Relaxed structures: PtNiCu2Al6

In PtNiCu2Al6, every Ni atom was replaced by Co, Ru or Ir. Each began in the structure of PtNiCu2Al6, and the atoms and the lattice relaxed within its symmetry.

PtNiCu2Al6 (P3m1), relaxed in GAM (VASP):
{"group": "P3m1", "cell": {"a": 4.149, "c": 10.038}, "sites": [["Al", "1a", 0, 0, 0.3123], ["Al", "1a", 0, 0, 0.8291], ["Al", "1b", "1/3", "2/3", 0.0195], ["Al", "1b", "1/3", "2/3", 0.4838], ["Al", "1c", "2/3", "1/3", 0.1751], ["Al", "1c", "2/3", "1/3", 0.681], ["Cu", "1c", "2/3", "1/3", 0.4235], ["Cu", "1c", "2/3", "1/3", 0.93], ["Ni", "1a", 0, 0, 0.0707], ["Pt", "1a", 0, 0, 0.5749]]}

PtCoCu2Al6 (P3m1), relaxed in PBEsol (GPAW):
{"group": "P3m1", "cell": {"a": 4.122, "c": 9.965}, "sites": [["Al", "1a", 0, 0, 0.3083], ["Al", "1a", 0, 0, 0.8299], ["Al", "1b", "1/3", "2/3", 0.0261], ["Al", "1b", "1/3", "2/3", 0.5005], ["Al", "1c", "2/3", "1/3", 0.1697], ["Al", "1c", "2/3", "1/3", 0.6792], ["Co", "1a", 0, 0, 0.069], ["Cu", "1c", "2/3", "1/3", 0.4181], ["Cu", "1c", "2/3", "1/3", 0.9258], ["Pt", "1a", 0, 0, 0.5734]]}

PtCoCu2Al6 (P3m1), relaxed in GAM (VASP):
{"group": "P3m1", "cell": {"a": 4.128, "c": 10.093}, "sites": [["Al", "1a", 0, 0, 0.309], ["Al", "1a", 0, 0, 0.8305], ["Al", "1b", "1/3", "2/3", 0.0302], ["Al", "1b", "1/3", "2/3", 0.4821], ["Al", "1c", "2/3", "1/3", 0.1728], ["Al", "1c", "2/3", "1/3", 0.6798], ["Co", "1a", 0, 0, 0.0693], ["Cu", "1c", "2/3", "1/3", 0.4228], ["Cu", "1c", "2/3", "1/3", 0.929], ["Pt", "1a", 0, 0, 0.5748]]}

PtRuCu2Al6 (P3m1), relaxed in PBEsol (GPAW):
{"group": "P3m1", "cell": {"a": 4.168, "c": 10.139}, "sites": [["Al", "1a", 0, 0, 0.3144], ["Al", "1a", 0, 0, 0.8237], ["Al", "1b", "1/3", "2/3", 0.0221], ["Al", "1b", "1/3", "2/3", 0.5043], ["Al", "1c", "2/3", "1/3", 0.1739], ["Al", "1c", "2/3", "1/3", 0.6776], ["Cu", "1c", "2/3", "1/3", 0.4226], ["Cu", "1c", "2/3", "1/3", 0.92], ["Pt", "1a", 0, 0, 0.5722], ["Ru", "1a", 0, 0, 0.0692]]}

PtRuCu2Al6 (P3m1), relaxed in GAM (VASP):
{"group": "P3m1", "cell": {"a": 4.173, "c": 10.282}, "sites": [["Al", "1a", 0, 0, 0.3169], ["Al", "1a", 0, 0, 0.8253], ["Al", "1b", "1/3", "2/3", 0.0179], ["Al", "1b", "1/3", "2/3", 0.4869], ["Al", "1c", "2/3", "1/3", 0.1766], ["Al", "1c", "2/3", "1/3", 0.6786], ["Cu", "1c", "2/3", "1/3", 0.427], ["Cu", "1c", "2/3", "1/3", 0.9241], ["Pt", "1a", 0, 0, 0.5754], ["Ru", "1a", 0, 0, 0.0713]]}

PtIrCu2Al6 (P3m1), relaxed in PBEsol (GPAW):
{"group": "P3m1", "cell": {"a": 4.186, "c": 10.102}, "sites": [["Al", "1a", 0, 0, 0.3169], ["Al", "1a", 0, 0, 0.8221], ["Al", "1b", "1/3", "2/3", 0.022], ["Al", "1b", "1/3", "2/3", 0.5043], ["Al", "1c", "2/3", "1/3", 0.1743], ["Al", "1c", "2/3", "1/3", 0.6765], ["Cu", "1c", "2/3", "1/3", 0.4206], ["Cu", "1c", "2/3", "1/3", 0.9203], ["Ir", "1a", 0, 0, 0.0702], ["Pt", "1a", 0, 0, 0.5728]]}

PtIrCu2Al6 (P3m1), relaxed in GAM (VASP):
{"group": "P3m1", "cell": {"a": 4.182, "c": 10.257}, "sites": [["Al", "1a", 0, 0, 0.3196], ["Al", "1a", 0, 0, 0.8245], ["Al", "1b", "1/3", "2/3", 0.0098], ["Al", "1b", "1/3", "2/3", 0.4876], ["Al", "1c", "2/3", "1/3", 0.1774], ["Al", "1c", "2/3", "1/3", 0.6789], ["Cu", "1c", "2/3", "1/3", 0.4264], ["Cu", "1c", "2/3", "1/3", 0.9258], ["Ir", "1a", 0, 0, 0.0737], ["Pt", "1a", 0, 0, 0.5765]]}
